Relaxed structures: RhCo3

One point defect at a time was put into RhCo3: Rh-on-Co antisite; H interstitial; C interstitial. The perfect cell has 24 atoms. Its lattice was held, and the atoms relaxed.

RhCo3 (P63/mmc), spin-polarized, relaxed in r2SCAN:
{"group": "P6_3/mmc", "cell": {"a": 5.13, "c": 4.088}, "sites": [["Co", "6h", 0.1609, 0.3218, 0.75], ["Rh", "2c", "1/3", "2/3", 0.25]]}

RhCo3 (P63/mmc), spin-polarized, relaxed in r2SCAN+rVV10:
{"group": "P6_3/mmc", "cell": {"a": 5.112, "c": 4.074}, "sites": [["Co", "6h", 0.161, 0.322, 0.75], ["Rh", "2c", "1/3", "2/3", 0.25]]}

A neutral Rh-on-Co antisite in RhCo3 (P63/mmc), 24-atom cell, spin-polarized, relaxed in r2SCAN:
24
Lattice="5.1303 0 4.0876 -2.5651 4.443 4.0876 -2.5651 -4.443 4.0876" pbc="T T T"
Co 1.25 -0.715 3.038
Co -1.261 -0.717 3.053
Co 0.003 1.422 3.066
Co -1.326 -3.729 5.113
Rh -2.616 -1.471 5.122
Rh 2.616 -1.471 5.097
Rh 0 -1.444 5.109
Co -1.26 0.734 5.093
Co 1.26 0.734 5.126
Co 3.914 0.714 5.127
Co -2.55 3.022 5.1
Rh 0 2.954 5.109
Rh -2.57 1.456 7.096
Co 1.333 3.733 7.139
Rh 0.005 -2.987 7.211
Co 2.565 -3.011 7.153
Co -3.899 -0.71 7.167
Co -1.25 -0.715 7.181
Co 1.261 -0.717 7.166
Co -0.003 1.422 7.153
Rh 2.565 1.487 7.153
Co -0.015 -1.421 9.206
Co -1.24 0.714 9.194
Co 1.216 0.714 9.18

A neutral Rh-on-Co antisite in RhCo3 (P63/mmc), 24-atom cell, spin-polarized, relaxed in PBEsol:
24
Lattice="5.0789 0 4.0588 -2.5394 4.3984 4.0588 -2.5394 -4.3984 4.0588" pbc="T T T"
Co -1.243 -0.704 3.023
Co 1.243 -0.707 3.019
Co 0.001 1.415 3.047
Co -1.322 -3.704 5.072
Rh -2.571 -1.463 5.079
Rh 2.571 -1.463 5.068
Rh 0 -1.434 5.073
Co -1.246 0.73 5.066
Co 1.246 0.73 5.08
Co 3.862 0.71 5.078
Rh 0 2.931 5.073
Co -2.534 2.985 5.065
Co 2.539 -2.979 7.103
Rh 0.004 -2.949 7.14
Co -3.857 -0.706 7.106
Co -1.243 -0.707 7.127
Co 1.243 -0.704 7.124
Rh -2.543 1.449 7.066
Co -0.001 1.415 7.1
Rh 2.539 1.473 7.103
Co 1.317 3.693 7.099
Co -0.005 -1.413 9.141
Co -1.218 0.694 9.134
Co 1.217 0.71 9.128

A neutral H interstitial in RhCo3 (P63/mmc), 24-atom cell, spin-polarized, relaxed in r2SCAN:
{"group": "P-1", "cell": {"a": 6.56, "b": 6.56, "c": 6.56, "alpha": 85.27, "beta": 85.27, "gamma": 85.27}, "sites": [["Co", "2i", 0.0787, 0.7563, 0.9184], ["Co", "2i", 0.084, 0.9211, 0.2382], ["Co", "2i", 0.0926, 0.2553, 0.4088], ["Co", "2i", 0.2442, 0.0832, 0.9221], ["Co", "2i", 0.251, 0.4127, 0.0894], ["Co", "2i", 0.2542, 0.5768, 0.4153], ["Co", "2i", 0.4111, 0.0897, 0.2492], ["Co", "2i", 0.4155, 0.2577, 0.577], ["Co", "2i", 0.4243, 0.583, 0.7452], ["H", "1b", 0, 0, 0.5], ["Rh", "2i", 0.0845, 0.4179, 0.7517], ["Rh", "2i", 0.255, 0.9145, 0.5844], ["Rh", "2i", 0.4177, 0.7504, 0.0831]]}

A neutral H interstitial in RhCo3 (P63/mmc), 24-atom cell, spin-polarized, relaxed in PBEsol:
{"group": "P-1", "cell": {"a": 6.501, "b": 6.501, "c": 6.501, "alpha": 85.15, "beta": 85.15, "gamma": 85.15}, "sites": [["Co", "2i", 0.0788, 0.7604, 0.9158], ["Co", "2i", 0.0838, 0.9227, 0.2446], ["Co", "2i", 0.09, 0.2486, 0.41], ["Co", "2i", 0.2446, 0.0825, 0.9222], ["Co", "2i", 0.2543, 0.4093, 0.0909], ["Co", "2i", 0.2576, 0.5777, 0.4161], ["Co", "2i", 0.4117, 0.0886, 0.2503], ["Co", "2i", 0.4177, 0.2549, 0.5767], ["Co", "2i", 0.4231, 0.5837, 0.7438], ["H", "1c", 0, 0.5, 0], ["Rh", "2i", 0.0852, 0.4148, 0.7436], ["Rh", "2i", 0.2494, 0.9166, 0.583], ["Rh", "2i", 0.4177, 0.7508, 0.0834]]}

A neutral C interstitial in RhCo3 (P63/mmc), 24-atom cell, spin-polarized, relaxed in r2SCAN:
{"group": "R-3", "cell": {"a": 8.886, "c": 12.263}, "sites": [["C", "3a", 0, 0, 0], ["Co", "18f", 0.0003, 0.84, 0.4172], ["Co", "18f", 0.0003, 0.171, 0.9116], ["Co", "18f", 0.0005, 0.1621, 0.2499], ["Rh", "18f", 0.001, 0.3312, 0.4154]]}

A neutral C interstitial in RhCo3 (P63/mmc), 24-atom cell, spin-polarized, relaxed in PBEsol:
{"group": "R-3", "cell": {"a": 8.797, "c": 12.176}, "sites": [["C", "3a", 0, 0, 0], ["Co", "18f", 0, 0.1626, 0.2503], ["Co", "18f", 0, 0.1613, 0.5832], ["Co", "18f", 0.0006, 0.1712, 0.9127], ["Rh", "18f", 0.0017, 0.3313, 0.4155]]}

A neutral C interstitial in RhCo3 (P63/mmc), 24-atom cell, spin-polarized, relaxed in r2SCAN+rVV10:
{"group": "R-3", "cell": {"a": 8.855, "c": 12.223}, "sites": [["C", "3a", 0, 0, 0], ["Co", "18f", 0.0003, 0.8399, 0.4172], ["Co", "18f", 0.0004, 0.1712, 0.9116], ["Co", "18f", 0.0005, 0.1621, 0.2499], ["Rh", "18f", 0.0009, 0.3312, 0.4153]]}
